Cd7S3SeTe3 (R3m)

This crystal was built from Pb7S3SeTe3 (R3m; itself made from PbS by substitution) by replacing Pb by Cd.

The geometry is from r2SCAN (VASP, 500 eV cutoff) under symmetry constraints. Values from PBEsol (VASP) and the machine-learned potential SevenNet-0 follow a separate relaxation.

Computing times, on virtual CPUs of a shared Intel Xeon server
Method | k-points | One run
r2SCAN (VASP) | 9×9×9 | 13 min on 16 CPUs
PBEsol (VASP) | 9×9×9 | 3.6 min on 12 CPUs
SevenNet-0 | n/a | under 1 s on 1 CPU
One run is the wall time to compute the 14-atom cell from scratch, at fixed geometry with those k-points, plus any analysis of its bands, orbitals and charges, which differs between methods.

A machine-learned potential finds that this structure, once disturbed, distorts and gains at least 84 meV per atom. The formation energy's elemental references include the S8 molecule. The density of states is a broadened average over interpolated bands, and can be 20% or more from the value at the Fermi level itself.

data_Cd7S3SeTe3
_symmetry_space_group_name_H-M 'R3m'
_symmetry_Int_Tables_number 160
_cell_length_a 4.066
_cell_length_b 4.066
_cell_length_c 70.397
_cell_angle_alpha 90
_cell_angle_beta 90
_cell_angle_gamma 120
loop_
_atom_site_label
_atom_site_fract_x
_atom_site_fract_y
_atom_site_fract_z
S1 0 0 0.7907
S2 0 0 0.2135
S3 0 0 0.9231
Se1 0 0 0.5021
Te1 0 0 0.3569
Te2 0 0 0.0761
Te3 0 0 0.6376
Cd1 0 0 0.997
Cd2 0 0 0.7168
Cd3 0 0 0.4364
Cd4 0 0 0.1459
Cd5 0 0 0.8586
Cd6 0 0 0.5679
Cd7 0 0 0.2774

At 0 K, SevenNet-0 finds it unstable, with imaginary vibration at the zone centre (down to 26i cm⁻¹).

Method | Formation energy (eV/atom) | Volume per atom (Å³) | Density of states within 0.4 eV of E_F (states/eV per atom)
r2SCAN | −0.526 | 23.99 | 0.18
PBEsol | −0.375 | 23.18 | 0.23
SevenNet-0 | −0.389 | 24.59 | n/a

It has no band gap in r2SCAN, and the states at the Fermi level are mainly Te p.